Relaxed structures: HfMoCN

Biaxial strain was applied to HfMoCN in the (0001) plane. Positive strain is tensile. The atoms and the rest of the lattice relaxed, so that the only stress is the imposed one.

HfMoCN (P3m1), -1.5% biaxial strain in the (0001) plane, relaxed in PBEsol (VASP):
{"group": "P3m1", "cell": {"a": 2.951, "c": 5.557}, "sites": [["C", "1a", 0, 0, 0.4838], ["Hf", "1c", "2/3", "1/3", 0.7475], ["Mo", "1b", "1/3", "2/3", 0.2542], ["N", "1a", 0, 0, 0.0145]]}

HfMoCN (P3m1), +1.5% biaxial strain in the (0001) plane, relaxed in PBEsol (VASP):
{"group": "P3m1", "cell": {"a": 3.041, "c": 5.468}, "sites": [["C", "1a", 0, 0, 0.485], ["Hf", "1c", "2/3", "1/3", 0.7475], ["Mo", "1b", "1/3", "2/3", 0.2549], ["N", "1a", 0, 0, 0.0126]]}

HfMoCN (P3m1), +3% biaxial strain in the (0001) plane, relaxed in PBEsol (VASP):
{"group": "P3m1", "cell": {"a": 3.086, "c": 5.415}, "sites": [["C", "1a", 0, 0, 0.4853], ["Hf", "1c", "2/3", "1/3", 0.7476], ["Mo", "1b", "1/3", "2/3", 0.2555], ["N", "1a", 0, 0, 0.0115]]}

HfMoCN (P3m1), +3% biaxial strain in the (0001) plane, other dimensions held, relaxed in PBEsol (VASP):
{"group": "P3m1", "cell": {"a": 3.086, "c": 5.514}, "sites": [["C", "1a", 0, 0, 0.4848], ["Hf", "1c", "2/3", "1/3", 0.7472], ["Mo", "1b", "1/3", "2/3", 0.2556], ["N", "1a", 0, 0, 0.0124]]}
